Relaxed structures: W2MoCrC4

The amount of Re in W2MoCrC4 was varied, by putting it in place of one W atom (site 1 of 2) in cells of 32 and 16 atoms. In each cell the atoms and the lattice relaxed.

W2MoCrC4 (Pmm2), relaxed in r2SCAN (VASP):
{"group": "Pmm2", "cell": {"a": 2.881, "b": 5.569, "c": 4.964}, "sites": [["C", "2g", 0, 0.2587, 0.9952], ["C", "2h", 0.5, 0.2541, 0.504], ["Cr", "1d", 0.5, 0.5, 0.8354], ["Mo", "1c", 0.5, 0, 0.8337], ["W", "1a", 0, 0, 0.3335], ["W", "1b", 0, 0.5, 0.3324]]}

Re substituting for W (site 1 of 2) in W2MoCrC4 (Pmm2), 12.5% Re, relaxed in r2SCAN (VASP):
{"group": "Fmm2", "cell": {"a": 11.126, "b": 11.503, "c": 9.92}, "sites": [["C", "8d", 0.1276, 0, 0.0018], ["C", "8d", 0.1295, 0, 0.502], ["C", "16e", 0.1259, 0.1246, 0.7482], ["C", "16e", 0.1272, 0.1251, 0.2481], ["C", "16e", 0.1293, 0.2497, 0.5025], ["Cr", "16e", 0.25, 0.1248, 0.082], ["Mo", "8c", 0, 0.1248, 0.083], ["Mo", "8c", 0, 0.125, 0.5835], ["Re", "4a", 0, 0, 0.8333], ["W", "4a", 0, 0, 0.3332], ["W", "8b", 0.25, 0.25, 0.3345], ["W", "8c", 0, 0.2496, 0.8331], ["W", "8d", 0.2499, 0, 0.8338]]}

Re substituting for W (site 1 of 2) in W2MoCrC4 (Pmm2), 12.5% Re, relaxed in PBEsol (Quantum ESPRESSO):
{"group": "Fmm2", "cell": {"a": 11.078, "b": 11.42, "c": 9.846}, "sites": [["C", "8d", 0.1277, 0, 0.0022], ["C", "8d", 0.1297, 0, 0.5027], ["C", "16e", 0.1259, 0.1244, 0.7477], ["C", "16e", 0.1272, 0.1251, 0.2472], ["C", "16e", 0.1295, 0.2497, 0.5033], ["Cr", "16e", 0.25, 0.1248, 0.0825], ["Mo", "8c", 0, 0.1249, 0.0829], ["Mo", "8c", 0, 0.1249, 0.5834], ["Re", "4a", 0, 0, 0.8333], ["W", "4a", 0, 0, 0.3331], ["W", "8b", 0.25, 0.25, 0.3342], ["W", "8c", 0, 0.2496, 0.8332], ["W", "8d", 0.2499, 0, 0.8336]]}

Re substituting for W (site 1 of 2) in W2MoCrC4 (Pmm2), 25% Re, relaxed in r2SCAN (VASP):
{"group": "Fmm2", "cell": {"a": 5.745, "b": 11.111, "c": 9.91}, "sites": [["C", "8c", 0, 0.1276, 0.998], ["C", "8c", 0, 0.1294, 0.4979], ["C", "16e", 0.25, 0.1261, 0.7518], ["Cr", "8b", 0.25, 0.25, 0.4181], ["Mo", "8d", 0.2492, 0, 0.9166], ["Re", "4a", 0, 0, 0.1666], ["W", "4a", 0, 0, 0.6672], ["W", "8c", 0, 0.2499, 0.1657]]}

Re substituting for W (site 1 of 2) in W2MoCrC4 (Pmm2), 25% Re, relaxed in PBEsol (Quantum ESPRESSO):
{"group": "Fmm2", "cell": {"a": 5.702, "b": 11.062, "c": 9.837}, "sites": [["C", "8c", 0, 0.1278, 0.9976], ["C", "8c", 0, 0.1296, 0.4971], ["C", "16e", 0.2495, 0.126, 0.2523], ["Cr", "8b", 0.25, 0.25, 0.4177], ["Mo", "8d", 0.2494, 0, 0.9168], ["Re", "4a", 0, 0, 0.1666], ["W", "4a", 0, 0, 0.667], ["W", "8c", 0, 0.25, 0.1659]]}
